Relaxed structures: WV2O6

In WV2O6, one V atom in 8 was replaced by Al, Ga or Ta. All runs used one cell of 36 atoms, in which the atoms and the lattice relaxed.

Al substituting for V in WV2O6 (P42/mnm), 1 in 8, spin-polarized, relaxed in r2SCAN:
36
Lattice="-4.5918 4.5918 0 -4.6064 -4.6064 0 4.5991 0.0073 8.8559" pbc="T T T"
O -5.961 -1.369 0.019
W 0 0 0.012
O -3.237 1.355 0.019
O -3.678 -0.928 1.417
O -5.52 0.914 1.417
V -2.303 -2.303 1.477
O -0.88 0.88 1.505
V -2.296 2.296 1.481
O -3.712 3.712 1.505
V -4.599 -0.007 2.938
O -3.242 -3.242 3.015
O -5.974 -1.382 3.004
O -1.364 -1.364 3.015
Al 0 0 2.97
O -3.225 1.367 3.004
W -2.303 -2.303 4.38
O -3.664 -0.942 4.446
O 0.927 -0.927 4.352
O -5.534 0.928 4.446
O -0.927 0.927 4.352
W -2.296 2.296 4.405
O -1.387 -1.387 5.838
O -3.207 1.385 5.839
O 1.387 1.387 5.838
O -1.385 3.207 5.839
V -4.599 -0.007 5.93
V 0 0 5.881
V -2.303 -2.303 7.363
O 0.912 -0.912 7.424
O -0.912 0.912 7.424
V -2.296 2.296 7.378
O -0.938 -3.669 7.466
O -3.669 -0.938 7.466
O -3.24 1.352 8.843
O -1.352 3.24 8.843
W 0 0 8.854

Al substituting for V in WV2O6 (P42/mnm), 1 in 8, spin-polarized, relaxed in PBEsol:
36
Lattice="-4.601 4.601 0 -4.625 -4.625 0 4.613 0.012 8.6221" pbc="T T T"
O -5.991 -1.39 0.012
W -4.613 -0.012 0.001
O -3.235 1.366 0.012
V -2.312 -2.312 1.381
O -3.671 -0.954 1.421
O -5.555 0.93 1.421
O -0.893 0.893 1.466
V -2.301 2.301 1.471
O -3.708 3.708 1.466
V -4.613 -0.012 2.841
O -3.234 -3.234 2.891
O -5.969 -1.368 2.885
O -1.391 -1.391 2.891
Al 0 0 2.897
O -3.257 1.344 2.885
W -2.312 -2.312 4.298
O -3.689 -0.936 4.341
O 0.921 -0.921 4.269
O -5.537 0.912 4.341
O -0.921 0.921 4.269
W -2.301 2.301 4.282
O -1.365 -1.365 5.708
O -3.227 1.374 5.731
O 1.365 1.365 5.708
O -1.374 3.227 5.731
V -4.613 -0.012 5.779
V 0 0 5.778
O -0.962 -3.663 7.225
V -2.312 -2.312 7.152
O -3.663 -0.962 7.225
O 0.938 -0.938 7.199
O -0.938 0.938 7.199
V -2.301 2.301 7.196
W -4.613 -0.012 8.609
O -3.245 1.356 8.608
O -1.356 3.245 8.608

Al substituting for V in WV2O6 (P42/mnm), 1 in 8, spin-polarized, relaxed in HSE06:
36
Lattice="-4.5858 4.5858 0 -4.595 -4.595 0 4.5904 0.0046 8.9303" pbc="T T T"
O -3.246 -3.246 0.003
O -5.94 -1.354 0.014
O -1.349 -1.349 0.003
W 0 0 0.022
O -3.241 1.345 0.014
O -3.684 -0.911 1.412
O -5.496 0.901 1.412
V -2.298 -2.298 1.493
O -0.871 0.871 1.507
V -2.293 2.293 1.496
O -3.714 3.714 1.507
O -5.976 -1.39 3.045
V -4.59 -0.005 2.974
Al 0 0 2.993
O -3.205 1.381 3.045
O -3.225 -3.225 3.061
O -1.37 -1.37 3.061
W -2.298 -2.298 4.426
O 0.931 -0.931 4.374
O -0.931 0.931 4.374
W -2.293 2.293 4.441
O -3.65 -0.945 4.475
O -5.531 0.936 4.475
O -1.396 -1.396 5.875
V 0 0 5.913
O -3.19 1.396 5.87
O 1.396 1.396 5.875
O -1.396 3.19 5.87
V -4.59 -0.005 5.959
V -2.298 -2.298 7.436
V -2.293 2.293 7.441
O -0.912 -3.683 7.549
O -3.683 -0.912 7.549
O 0.899 -0.899 7.5
O -0.899 0.899 7.5
W 0 0 8.922

Ga substituting for V in WV2O6 (P42/mnm), 1 in 8, spin-polarized, relaxed in r2SCAN:
36
Lattice="-4.6132 4.6132 0 -4.6289 -4.6289 0 4.621 0.0079 8.8475" pbc="T T T"
O -5.99 -1.377 0.001
W -4.621 -0.008 0.001
O -3.252 1.361 0.001
V -2.314 -2.314 1.426
O -3.7 -0.929 1.411
O -5.542 0.913 1.411
O -0.902 0.902 1.447
O -3.711 3.711 1.447
V -2.307 2.307 1.463
V -4.621 -0.008 2.942
O -3.215 -3.215 2.987
O -6.005 -1.392 3.012
O -1.414 -1.414 2.987
Ga 0 0 2.968
O -3.237 1.376 3.012
W -2.314 -2.314 4.414
O 0.942 -0.942 4.411
O -0.942 0.942 4.411
W -2.307 2.307 4.406
O -3.682 -0.947 4.453
O -5.561 0.932 4.453
O -1.382 -1.382 5.829
O 1.382 1.382 5.829
V -4.621 -0.008 5.925
V 0 0 5.911
O -3.215 1.398 5.853
O -1.398 3.215 5.853
O -0.944 -3.685 7.44
V -2.314 -2.314 7.362
O -3.685 -0.944 7.44
O 0.92 -0.92 7.433
O -0.92 0.92 7.433
V -2.307 2.307 7.4
W -4.621 -0.008 8.824
O -3.259 1.354 8.83
O -1.354 3.259 8.83

Ga substituting for V in WV2O6 (P42/mnm), 1 in 8, spin-polarized, relaxed in PBEsol:
36
Lattice="-4.6158 4.6158 0 -4.6347 -4.6347 0 4.6252 0.0095 8.6465" pbc="T T T"
W -4.625 -0.009 0.008
V -2.317 -2.317 1.369
O -3.684 -0.951 1.425
O -5.567 0.932 1.425
O -0.917 0.917 1.408
O -3.698 3.698 1.408
V -2.308 2.308 1.467
O -3.213 -3.213 2.891
O -5.988 -1.373 2.899
O -1.422 -1.422 2.891
V -4.625 -0.009 2.856
Ga 0 0 2.905
O -3.262 1.354 2.899
W -2.317 -2.317 4.334
W -2.308 2.308 4.297
O -3.698 -0.937 4.356
O 0.939 -0.939 4.352
O -5.552 0.918 4.356
O -0.939 0.939 4.352
O -1.364 -1.364 5.728
O 1.364 1.364 5.728
V -4.625 -0.009 5.793
V 0 0 5.829
O -3.239 1.377 5.755
O -1.377 3.239 5.755
O -0.966 -3.669 7.221
V -2.317 -2.317 7.177
O -3.669 -0.966 7.221
O 0.945 -0.945 7.235
O -0.945 0.945 7.235
V -2.308 2.308 7.211
O -1.379 -1.379 8.645
W -4.625 -0.009 8.597
O -3.256 1.36 8.629
O 1.379 1.379 8.645
O -1.36 3.256 8.629

Ga substituting for V in WV2O6 (P42/mnm), 1 in 8, spin-polarized, relaxed in HSE06:
36
Lattice="-4.6011 4.6011 0 -4.6048 -4.6048 0 4.603 0.0018 8.9639" pbc="T T T"
O -5.954 -1.353 0.001
O -3.251 1.35 0.001
O -3.698 -0.907 1.417
O -5.508 0.903 1.417
V -2.302 -2.302 1.487
O -0.891 0.891 1.455
V -2.301 2.301 1.492
O -3.71 3.71 1.455
V -4.603 -0.002 2.99
Ga 0 0 3.007
O -3.206 -3.206 3.067
O -5.997 -1.396 3.062
O -1.399 -1.399 3.067
O -3.209 1.392 3.062
W -2.302 -2.302 4.468
O -3.658 -0.947 4.494
O 0.946 -0.946 4.457
O -5.548 0.943 4.494
O -0.946 0.946 4.457
W -2.301 2.301 4.466
O -1.396 -1.396 5.9
O -3.203 1.398 5.897
O 1.396 1.396 5.9
O -1.398 3.203 5.897
V -4.603 -0.002 5.974
V 0 0 5.966
V -2.302 -2.302 7.465
O 0.904 -0.904 7.54
O -0.904 0.904 7.54
V -2.301 2.301 7.466
O -0.913 -3.692 7.562
O -3.692 -0.913 7.562
W -4.603 -0.002 8.955
W 0 0 8.962
O -3.253 1.349 8.957
O -1.349 3.253 8.957

Ta substituting for V in WV2O6 (P42/mnm), 1 in 8, spin-polarized, relaxed in r2SCAN:
36
Lattice="-4.6619 4.6619 0 -4.6409 -4.6409 0 4.6514 -0.0105 8.9184" pbc="T T T"
O -3.29 -3.29 0.006
O -1.351 -1.351 0.006
W -4.651 0.01 0.019
V -2.32 -2.32 1.449
O -3.727 -0.914 1.43
O -5.576 0.935 1.43
O -0.905 0.905 1.461
V -2.331 2.331 1.468
O -3.757 3.757 1.461
O -3.237 -3.237 3.039
O -6.057 -1.395 3.043
O -1.404 -1.404 3.039
V -4.651 0.01 2.984
Ta 0 0 2.963
O -3.246 1.416 3.043
O 0.941 -0.941 4.436
O -0.941 0.941 4.436
O -3.68 -0.961 4.455
O -5.623 0.982 4.455
W -2.331 2.331 4.472
W -2.32 -2.32 4.563
O -1.375 -1.375 5.898
V -4.651 0.01 5.928
O -3.252 1.41 5.862
O 1.375 1.375 5.898
O -1.41 3.252 5.862
V 0 0 6.022
V -2.32 -2.32 7.439
V -2.331 2.331 7.424
O -0.941 -3.7 7.458
O -3.7 -0.941 7.458
O 0.936 -0.936 7.514
O -0.936 0.936 7.514
W -4.651 0.01 8.766
O -1.373 -1.373 8.916
O 1.373 1.373 8.916

Ta substituting for V in WV2O6 (P42/mnm), 1 in 8, spin-polarized, relaxed in PBEsol (doubtful):
36
Lattice="-4.6951 4.6951 0 -4.6617 -4.6617 0 4.6784 -0.0167 8.4767" pbc="T T T"
O -3.305 -3.305 0.015
O -1.356 -1.356 0.015
V -2.331 -2.331 1.327
O -3.709 -0.953 1.436
O -5.648 0.986 1.436
O -0.954 0.954 1.38
V -2.348 2.348 1.385
O -3.741 3.741 1.38
O -3.253 -3.253 2.833
O -6.056 -1.361 2.849
O -1.409 -1.409 2.833
V -4.678 0.017 2.788
Ta 0 0 2.815
O -3.301 1.394 2.849
W -2.348 2.348 4.247
O 0.962 -0.962 4.267
O -3.715 -0.947 4.274
O -5.642 0.98 4.274
O -0.962 0.962 4.267
W -2.331 -2.331 4.365
O -1.304 -1.304 5.636
O 1.304 1.304 5.636
O -3.309 1.386 5.634
O -1.386 3.309 5.634
V -4.678 0.017 5.759
V 0 0 5.901
V -2.331 -2.331 6.917
O -1.013 -3.649 7.012
O -3.649 -1.013 7.012
O 1.011 -1.011 7.085
O -1.011 1.011 7.085
V -2.348 2.348 7.092
W -4.678 0.017 8.271
O -1.379 -1.379 8.447
O 1.379 1.379 8.447
W 0 0 8.457
